Computed properties of La3Ag2NiSn3 (P-62m)

La3Ag2NiSn3 was built from La3Rh2NiSn3 (P-62m) by replacing Rh by Ag.

The DFT code relaxed the cell in r2SCAN, with the DFT code's soft PAW datasets, plane waves to 500 eV, Gaussian smearing of 0.1 eV. A copy was also relaxed with the hybrid HSE06 and PBEsol.

Computing times, on virtual CPUs of a shared Intel Xeon server
Method | k-points | One run
r2SCAN | 5×5×8 | 2.3 min on 2 CPUs
PBEsol | 5×5×8 | 2.1 min on 1 CPU
r2SCAN (second run) | 5×5×8 | 2.5 min on 1 CPU
HSE06 | 5×5×8 | 2.8 min on 8 CPUs
One run is the wall time to compute the 9-atom cell from scratch, at fixed geometry with those k-points, plus any analysis of its bands, orbitals and charges, which differs between methods.

The properties listed below are for a state with no moment on Ni. HSE06 tends to make a metal's bands too wide and its moments too large, so a GGA is often nearer to measurement. The density of states is a broadened average over interpolated bands, and can be 20% or more from the value at the Fermi level itself.

The crystal is hexagonal (P-62m). Its primitive cell in extended XYZ format, in Å:
9
Lattice="7.8409 0 0 -3.9205 6.7905 0 0 0 4.2024" pbc="T T T"
Ni 0 0 0
Ag 0 4.527 2.101
Ag 3.92 2.263 2.101
Sn 6 0 2.101
Sn 0.921 1.595 2.101
Sn -3 5.196 2.101
La 3.088 0 0
La 2.376 4.116 0
La -1.544 2.674 0

At 0 K, PBEsol finds no imaginary vibration at the zone centre.

Formation energy (eV/atom): r2SCAN gives −0.584, HSE06 gives −0.620, PBEsol gives −0.592
Volume per atom (Å³): r2SCAN gives 24.86, HSE06 gives 24.78, PBEsol gives 23.88
Bulk modulus (GPa): r2SCAN gives 70, HSE06 gives 68, PBEsol gives 75
Density of states at E_F (states/eV per atom): r2SCAN gives 0.65, HSE06 gives 0.51, PBEsol gives 0.73
Shear modulus (GPa): r2SCAN gives 32, HSE06 gives 34, PBEsol gives 34
Debye temperature from elasticity (K): r2SCAN gives 230, HSE06 gives 237, PBEsol gives 236

It has no band gap in r2SCAN. It has none in HSE06 either.